Relaxed structures: Ti2WIn

A uniaxial stress strained Ti2WIn along [110]. Positive strain is tensile. Indices refer to the conventional cell of the ordered crystal (P4/mmm). The atoms and the rest of the lattice relaxed, so that the only stress is the imposed one.

Ti2WIn (P4/mmm), relaxed in optB86b-vdW (VASP):
{"group": "P4/mmm", "cell": {"a": 3.282, "c": 6.406}, "sites": [["In", "1d", 0.5, 0.5, 0.5], ["Ti", "2g", 0, 0, 0.222], ["W", "1c", 0.5, 0.5, 0]]}

Ti2WIn (P4/mmm), relaxed in TM (VASP):
{"group": "P4/mmm", "cell": {"a": 3.286, "c": 6.374}, "sites": [["In", "1d", 0.5, 0.5, 0.5], ["Ti", "2g", 0, 0, 0.2239], ["W", "1c", 0.5, 0.5, 0]]}

Ti2WIn (P4/mmm), relaxed in HSE03+SOC (our DFT code):
{"group": "P4/mmm", "cell": {"a": 3.287, "c": 6.419}, "sites": [["In", "1d", 0.5, 0.5, 0.5], ["Ti", "2g", 0, 0, 0.2206], ["W", "1c", 0.5, 0.5, 0]]}

Ti2WIn (P4/mmm), +1% uniaxial strain along [110], relaxed in r2SCAN (our DFT code):
{"group": "Cmmm", "cell": {"a": 4.648, "b": 4.703, "c": 6.393}, "sites": [["In", "2c", 0, 0.5, 0.5], ["Ti", "4k", 0, 0, 0.222], ["W", "2b", 0, 0.5, 0]]}

Ti2WIn (P4/mmm), +1% uniaxial strain along [110], relaxed in PBEsol (our DFT code):
{"group": "Cmmm", "cell": {"a": 4.609, "b": 4.664, "c": 6.344}, "sites": [["In", "2c", 0, 0.5, 0.5], ["Ti", "4k", 0, 0, 0.2223], ["W", "2b", 0, 0.5, 0]]}

Ti2WIn (P4/mmm), +1% uniaxial strain along [110], relaxed in optB86b-vdW (VASP):
{"group": "Cmmm", "cell": {"a": 4.634, "b": 4.688, "c": 6.377}, "sites": [["In", "2c", 0, 0.5, 0.5], ["Ti", "4k", 0, 0, 0.2224], ["W", "2b", 0, 0.5, 0]]}

Ti2WIn (P4/mmm), +1% uniaxial strain along [110], relaxed in TM (VASP):
{"group": "Cmmm", "cell": {"a": 4.64, "b": 4.692, "c": 6.348}, "sites": [["In", "2c", 0, 0.5, 0.5], ["Ti", "4k", 0, 0, 0.2241], ["W", "2b", 0, 0.5, 0]]}

Ti2WIn (P4/mmm), +1% uniaxial strain along [110], relaxed in HSE06 (our DFT code):
{"group": "Cmmm", "cell": {"a": 4.64, "b": 4.694, "c": 6.38}, "sites": [["In", "2c", 0, 0.5, 0.5], ["Ti", "4k", 0, 0, 0.2208], ["W", "2b", 0, 0.5, 0]]}

Ti2WIn (P4/mmm), +1% uniaxial strain along [110], relaxed in HSE03+SOC (our DFT code):
{"group": "Cmmm", "cell": {"a": 4.641, "b": 4.695, "c": 6.391}, "sites": [["In", "2c", 0, 0.5, 0.5], ["Ti", "4k", 0, 0, 0.2208], ["W", "2b", 0, 0.5, 0]]}

Ti2WIn (P4/mmm), +2% uniaxial strain along [110], relaxed in r2SCAN (our DFT code):
{"group": "Cmmm", "cell": {"a": 4.639, "b": 4.749, "c": 6.368}, "sites": [["In", "2c", 0, 0.5, 0.5], ["Ti", "4k", 0, 0, 0.2224], ["W", "2b", 0, 0.5, 0]]}

Ti2WIn (P4/mmm), +2% uniaxial strain along [110], relaxed in PBEsol (our DFT code):
{"group": "Cmmm", "cell": {"a": 4.602, "b": 4.71, "c": 6.318}, "sites": [["In", "2c", 0, 0.5, 0.5], ["Ti", "4k", 0, 0, 0.2227], ["W", "2b", 0, 0.5, 0]]}

Ti2WIn (P4/mmm), +2% uniaxial strain along [110], relaxed in optB86b-vdW (VASP):
{"group": "Cmmm", "cell": {"a": 4.626, "b": 4.735, "c": 6.35}, "sites": [["In", "2c", 0, 0.5, 0.5], ["Ti", "4k", 0, 0, 0.2228], ["W", "2b", 0, 0.5, 0]]}

Ti2WIn (P4/mmm), +2% uniaxial strain along [110], relaxed in TM (VASP):
{"group": "Cmmm", "cell": {"a": 4.632, "b": 4.738, "c": 6.322}, "sites": [["In", "2c", 0, 0.5, 0.5], ["Ti", "4k", 0, 0, 0.2245], ["W", "2b", 0, 0.5, 0]]}

Ti2WIn (P4/mmm), +2% uniaxial strain along [110], relaxed in HSE06 (our DFT code):
{"group": "Cmmm", "cell": {"a": 4.633, "b": 4.74, "c": 6.355}, "sites": [["In", "2c", 0, 0.5, 0.5], ["Ti", "4k", 0, 0, 0.221], ["W", "2b", 0, 0.5, 0]]}

Ti2WIn (P4/mmm), +2% uniaxial strain along [110], relaxed in HSE03+SOC (our DFT code):
{"group": "Cmmm", "cell": {"a": 4.634, "b": 4.741, "c": 6.366}, "sites": [["In", "2c", 0, 0.5, 0.5], ["Ti", "4k", 0, 0, 0.2211], ["W", "2b", 0, 0.5, 0]]}

Ti2WIn (P4/mmm), +3% uniaxial strain along [110], relaxed in r2SCAN (our DFT code):
{"group": "Cmmm", "cell": {"a": 4.631, "b": 4.796, "c": 6.346}, "sites": [["In", "2c", 0, 0.5, 0.5], ["Ti", "4k", 0, 0, 0.2227], ["W", "2b", 0, 0.5, 0]]}

Ti2WIn (P4/mmm), +3% uniaxial strain along [110], relaxed in PBEsol (our DFT code):
{"group": "Cmmm", "cell": {"a": 4.594, "b": 4.756, "c": 6.293}, "sites": [["In", "2c", 0, 0.5, 0.5], ["Ti", "4k", 0, 0, 0.223], ["W", "2b", 0, 0.5, 0]]}

Ti2WIn (P4/mmm), +3% uniaxial strain along [110], relaxed in optB86b-vdW (VASP):
{"group": "Cmmm", "cell": {"a": 4.618, "b": 4.781, "c": 6.326}, "sites": [["In", "2c", 0, 0.5, 0.5], ["Ti", "4k", 0, 0, 0.2231], ["W", "2b", 0, 0.5, 0]]}

Ti2WIn (P4/mmm), +3% uniaxial strain along [110], relaxed in TM (VASP):
{"group": "Cmmm", "cell": {"a": 4.627, "b": 4.785, "c": 6.291}, "sites": [["In", "2c", 0, 0.5, 0.5], ["Ti", "4k", 0, 0, 0.225], ["W", "2b", 0, 0.5, 0]]}

Ti2WIn (P4/mmm), +3% uniaxial strain along [110], relaxed in HSE06 (our DFT code):
{"group": "Cmmm", "cell": {"a": 4.625, "b": 4.786, "c": 6.334}, "sites": [["In", "2c", 0, 0.5, 0.5], ["Ti", "4k", 0, 0, 0.2213], ["W", "2b", 0, 0.5, 0]]}

Ti2WIn (P4/mmm), +3% uniaxial strain along [110], relaxed in HSE03+SOC (our DFT code):
{"group": "Cmmm", "cell": {"a": 4.626, "b": 4.788, "c": 6.344}, "sites": [["In", "2c", 0, 0.5, 0.5], ["Ti", "4k", 0, 0, 0.2214], ["W", "2b", 0, 0.5, 0]]}

Ti2WIn (P4/mmm), +3% uniaxial strain along [110], other dimensions held, relaxed in r2SCAN (our DFT code):
{"group": "Cmmm", "cell": {"a": 4.656, "b": 4.796, "c": 6.42}, "sites": [["In", "2c", 0, 0.5, 0.5], ["Ti", "4k", 0, 0, 0.2211], ["W", "2b", 0, 0.5, 0]]}

Ti2WIn (P4/mmm), +3% uniaxial strain along [110], other dimensions held, relaxed in PBEsol (our DFT code):
{"group": "Cmmm", "cell": {"a": 4.618, "b": 4.756, "c": 6.373}, "sites": [["In", "2c", 0, 0.5, 0.5], ["Ti", "4k", 0, 0, 0.2213], ["W", "2b", 0, 0.5, 0]]}

Ti2WIn (P4/mmm), +3% uniaxial strain along [110], other dimensions held, relaxed in optB86b-vdW (VASP):
{"group": "Cmmm", "cell": {"a": 4.642, "b": 4.781, "c": 6.406}, "sites": [["In", "2c", 0, 0.5, 0.5], ["Ti", "4k", 0, 0, 0.2214], ["W", "2b", 0, 0.5, 0]]}

Ti2WIn (P4/mmm), +3% uniaxial strain along [110], other dimensions held, relaxed in TM (VASP):
{"group": "Cmmm", "cell": {"a": 4.646, "b": 4.785, "c": 6.376}, "sites": [["In", "2c", 0, 0.5, 0.5], ["Ti", "4k", 0, 0, 0.2234], ["W", "2b", 0, 0.5, 0]]}

Ti2WIn (P4/mmm), +3% uniaxial strain along [110], other dimensions held, relaxed in HSE06 (our DFT code):
{"group": "Cmmm", "cell": {"a": 4.647, "b": 4.786, "c": 6.407}, "sites": [["In", "2c", 0, 0.5, 0.5], ["Ti", "4k", 0, 0, 0.2198], ["W", "2b", 0, 0.5, 0]]}

Ti2WIn (P4/mmm), +3% uniaxial strain along [110], other dimensions held, relaxed in HSE03+SOC (our DFT code):
{"group": "Cmmm", "cell": {"a": 4.648, "b": 4.788, "c": 6.418}, "sites": [["In", "2c", 0, 0.5, 0.5], ["Ti", "4k", 0, 0, 0.2199], ["W", "2b", 0, 0.5, 0]]}
